Crystal record: Tl3AsO4 (P-43n)

This crystal was built from Ag3AsO4 (P-43n) by replacing Ag by Tl.

Method
We optimised the atoms and lattice with plane-wave r2SCAN in VASP, keeping the symmetry. We then ran the hybrid HSE06 (VASP) on the result. For comparison we relaxed it with PBEsol (Quantum ESPRESSO) and the machine-learned potential SevenNet-0.

Computing times, on virtual CPUs of a shared AMD EPYC server
Method | k-points | One run
r2SCAN (VASP) | 6×6×6 | not given
r2SCAN (GPAW) | 6×6×6 | 31 min on 8 CPUs
PBEsol (Quantum ESPRESSO) | 6×6×6 | not given
TASK (VASP) | 6×6×6 | not given
HSE06 (VASP) | 3×3×3 | not given
SevenNet-0 | n/a | under 1 s on 1 CPU
One run is the wall time to compute the 16-atom cell from scratch, at fixed geometry with those k-points, plus any analysis of its bands, orbitals and charges, which differs between methods.

A machine-learned potential finds that this structure, once disturbed, distorts and gains at least 26 meV per atom. Spin-orbit coupling is left out of the properties listed below, though the crystal holds Tl.

Structure
The crystal is cubic, P-43n (No. 218), with a = 6.844 Å. Its sites are O 8e (0.144, 0.144, 0.144); As 2a (0, 0, 0); Tl 6c (0, 1/4, 1/2). Tl has 4 O at 2.72 Å; As has 4 O at 1.71 Å.

Stability
At 0 K, SevenNet-0 finds it unstable, with imaginary vibration at the zone centre (down to 49i cm⁻¹).

Properties
Property | r2SCAN | HSE06 | PBEsol | SevenNet-0
Band gap (eV) | 1.82 | 2.33 | 1.52 | n/a
Formation energy (eV/atom) | −1.127 | n/a | −0.963 | −1.045
Volume per atom (Å³) | 20.04 | n/a | 19.69 | 21.51
Harmonic-mean hole mass (m_e) | 0.72 | n/a | n/a | n/a

In r2SCAN the gap is indirect; the valence edge is mainly O p and Tl s; the conduction edge is mainly Tl p and O p.